Computed properties of SrCaVO3 (P2/c)

SrCaVO3 was modelled from Ca2VO3 (P-3m1) by making a 2 + 2 superlattice of Ca and Sr (11-20) planes (on the ordered crystal's own axes).

The DFT code relaxed the cell in HSE06, with the DFT code's soft PAW datasets, plane waves to 420 eV, Gaussian smearing of 0.1 eV. A copy was also relaxed with r2SCAN and the machine-learned potential MACE-MPA-0.

Computing times, on virtual CPUs of a shared AMD EPYC server
Method | k-points | One run
HSE06 | 4×3×3 | 2.6 min on 6 CPUs
r2SCAN | 4×3×3 | 2.6 min on 2 CPUs
r2SCAN+D3(BJ) | 4×3×3 | 56 s on 2 CPUs
HSE12s | 2×2×2 | 2 min on 2 CPUs
MACE-MPA-0 | n/a | under 1 s on 1 CPU
PBEsol+DMFT (w2dynamics) | 6×6×4 | not given
One run is the wall time to compute the 24-atom cell from scratch, at fixed geometry with those k-points, plus any analysis of its bands, orbitals and charges, which differs between methods. DMFT's k-points and times are for primitive cells, which can have fewer atoms, and one run covers its bands and all the iterations of its loop.

Bulk SrCaVO3 (2 + 2 superlattice) was computed with parallel spins. At its relaxed geometry under PBEsol, the lower of two antiparallel starts ends about 155 meV per magnetic atom lower, so the moment, gap and stability given are not the ground state's.

Monoclinic, P2/c (No. 13), with a = 8.028 Å, b = 6.784 Å, c = 5.861 Å, β = 90.2°
O 2f (1/2, 0.361, 1/4), 2f (1/2, 0.113, 3/4), 4g (0.133, 0.633, 0.425), 4g (0.140, 0.117, 0.410)
Sr 4g (0.315, 0.628, 0.086)
Ca 4g (0.320, 0.121, 0.084)
V 2e (0, 0.370, 1/4), 2e (0, 0.122, 3/4)

Sr has 6 O at 2.45 to 2.53 Å; Ca has 6 O at 2.36 to 2.44 Å; V has 6 O at 2.18 to 2.32 Å.

Band gap (eV): HSE06 gives 2.03, r2SCAN gives 0.64
Formation energy (eV/atom): HSE06 gives −2.668, r2SCAN gives −2.721
Spin moment per atom (μB): HSE06 gives 0.50, r2SCAN gives 0.50
Volume per atom (Å³): HSE06 gives 13.30, r2SCAN gives 13.29, MACE-MPA-0 gives 13.77
Bulk modulus (GPa): MACE-MPA-0 gives 118

PBEsol in a DFT program disagrees on the band gap, giving 0.00 eV. Dynamical mean-field theory (PBEsol+DMFT in w2dynamics; U = 5.8 eV and J = 0.64 eV on V d; a static U of 8 eV on O p) describes the paramagnet at 600 K. Such results depend on U and J, and a gap is typically 0.6 eV off. The paramagnet is an insulator, whose states are 89% V d just below the gap and 64% just above. It has a gap of about 3.3 eV and unscreened d moments of up to 2.9 μB.

At 0 K, MACE-MPA-0 finds no imaginary vibration at the zone centre.